Crystal record: Mg3La3AuIn2 (P-62m)

The starting structure is a calculated one from the Open Quantum Materials Database.

Method
The geometry is from r2SCAN (our DFT code, 500 eV cutoff) under symmetry constraints. Single-point runs followed with the hybrid HSE06 (our DFT code). Values from PBEsol (our DFT code) follow a separate relaxation.

Computing times, on virtual CPUs of a shared AMD EPYC server
Method | k-points | One run
r2SCAN (our DFT code) | 5×5×7 | 64 s on 1 CPU
r2SCAN (VASP) | 5×5×7 | not given
PBEsol (our DFT code) | 5×5×7 | 41 s on 1 CPU
HSE06 (our DFT code) | 5×5×7 | 56 s on 8 CPUs
HSE03 (our DFT code) | 5×5×7 | 49 s on 8 CPUs
One run is the wall time to compute the 9-atom cell from scratch, at fixed geometry with those k-points, plus any analysis of its bands, orbitals and charges, which differs between methods.

HSE06 tends to make a metal's bands too wide and its moments too large, so a GGA is often nearer to measurement. The density of states is a broadened average over interpolated bands, and can be 20% or more from the value at the Fermi level itself.

Structure
The crystal is hexagonal (P-62m). Its primitive cell in JSON:
{"lattice_angstrom": [[7.8028, 0.0, 0.0], [-3.9014, 6.7574, 0.0], [0.0, 0.0, 4.727]], "species": ["Mg", "Mg", "Mg", "In", "In", "La", "La", "La", "Au"], "fractional": [[0.7686, 0.0, 0.5], [0.2314, 0.2314, 0.5], [0.0, 0.7686, 0.5], [0.3333, 0.6667, 0.5], [0.6667, 0.3333, 0.5], [0.4057, 0.0, 0.0], [0.5943, 0.5943, 0.0], [0.0, 0.4057, 0.0], [0.0, 0.0, 0.0]]}

Properties
Property | Method and value
Formation energy (eV/atom) | r2SCAN gives −0.587, PBEsol gives −0.503
Volume per atom (Å³) | r2SCAN gives 27.69, PBEsol gives 26.54
Bulk modulus (GPa) | PBEsol gives 52
Density of states at E_F (states/eV per atom) | r2SCAN gives 0.81, HSE06 gives 0.62, PBEsol gives 0.92
Shear modulus (GPa) | PBEsol gives 23
Debye temperature from elasticity (K) | PBEsol gives 211

It has no band gap in r2SCAN, and the states at the Fermi level are mainly La d and In p. It has none in HSE06 or HSE03 either.

Stability
At 0 K, PBEsol finds no imaginary vibration at the zone centre.